Relaxed structures: V2Sn

Films of V2Sn with (101) faces were cut to different thicknesses. Each has the bulk's composition, and bare surfaces. The in-plane lattice was held at the bulk's, and all atoms relaxed.

The (101) surface of V2Sn (I4/mmm), 6.1 Å film, relaxed in r2SCAN:
6
Lattice="3.2534 0 0 -1.6267 4.7293 0 0 0 17.9345" pbc="T T F"
V 1.627 1.016 6.752
Sn 1.627 3.616 7.263
V 0 1.56 8.434
V 0 4.558 9.5
Sn 1.627 2.502 10.672
V 0 0.373 11.183

The (101) surface of V2Sn (I4/mmm), 6.1 Å film, relaxed in PBEsol:
6
Lattice="3.2299 0 0 -1.6149 4.7072 0 0 0 17.9345" pbc="T T F"
V 1.615 0.997 6.774
Sn 1.615 3.59 7.279
V 0 1.545 8.437
V 0 4.545 9.498
Sn 1.615 2.5 10.655
V 0 0.386 11.16

The (101) surface of V2Sn (I4/mmm), 9.1 Å film, spin-polarized, relaxed in r2SCAN (doubtful):
9
Lattice="3.2534 0 0 -1.6267 4.7293 0 0 0 20.9683" pbc="T T F"
V 1.627 1.006 6.517
Sn 1.627 3.632 7.237
V 0 1.555 8.395
V 0 4.581 9.508
Sn 1.627 2.503 10.484
V 0 0.424 11.46
V 0 3.45 12.574
Sn 1.627 1.373 13.731
V 1.627 4 14.451

The (101) surface of V2Sn (I4/mmm), 9.1 Å film, spin-polarized, relaxed in PBEsol:
9
Lattice="3.2299 0 0 -1.6149 4.7072 0 0 0 20.9683" pbc="T T F"
V 1.615 0.987 6.717
Sn 1.615 3.589 7.305
V 0 1.513 8.415
V 0 4.575 9.539
Sn 1.615 2.491 10.484
V 0 0.407 11.429
V 0 3.469 12.554
Sn 1.615 1.393 13.664
V 1.615 3.995 14.251

The (101) surface of V2Sn (I4/mmm), 12.1 Å film, relaxed in r2SCAN:
12
Lattice="3.2534 0 0 -1.6267 4.7293 0 0 0 24.0022" pbc="T T F"
V 1.627 1.005 6.7
Sn 1.627 3.614 7.273
V 0 1.509 8.388
V 0 4.582 9.513
Sn 1.627 2.501 10.478
V 0 0.379 11.419
V 0 3.513 12.583
Sn 1.627 1.391 13.525
V 1.627 4.039 14.489
V 0 2.383 15.614
Sn 1.627 0.278 16.729
V 1.627 2.887 17.302

The (101) surface of V2Sn (I4/mmm), 12.1 Å film, relaxed in PBEsol:
12
Lattice="3.2299 0 0 -1.6149 4.7072 0 0 0 24.0022" pbc="T T F"
V 1.615 0.977 6.747
Sn 1.615 3.578 7.308
V 0 1.486 8.414
V 0 4.556 9.531
Sn 1.615 2.484 10.489
V 0 0.371 11.423
V 0 3.503 12.579
Sn 1.615 1.39 13.513
V 1.615 4.025 14.471
V 0 2.388 15.588
Sn 1.615 0.296 16.694
V 1.615 2.897 17.255

The (101) surface of V2Sn (I4/mmm), 15.2 Å film, relaxed in r2SCAN:
15
Lattice="3.2534 0 0 -1.6267 4.7293 0 0 0 27.036" pbc="T T F"
V 1.627 0.998 6.694
Sn 1.627 3.608 7.262
V 0 1.503 8.382
V 0 4.582 9.507
Sn 1.627 2.501 10.465
V 0 0.381 11.415
V 0 3.502 12.563
Sn 1.627 1.389 13.518
V 1.627 4.006 14.473
V 0 2.398 15.621
Sn 1.627 0.277 16.571
V 1.627 2.926 17.529
V 0 1.276 18.654
Sn 0 3.9 19.774
V 1.627 1.78 20.342

The (101) surface of V2Sn (I4/mmm), 15.2 Å film, relaxed in PBEsol:
15
Lattice="3.2299 0 0 -1.6149 4.7072 0 0 0 27.036" pbc="T T F"
V 1.615 0.971 6.748
Sn 1.615 3.572 7.305
V 0 1.479 8.416
V 0 4.555 9.534
Sn 1.615 2.481 10.486
V 0 0.368 11.429
V 0 3.489 12.57
Sn 1.615 1.383 13.518
V 1.615 3.984 14.466
V 0 2.398 15.607
Sn 1.615 0.285 16.55
V 1.615 2.918 17.502
V 0 1.286 18.62
Sn 0 3.901 19.731
V 1.615 1.794 20.288
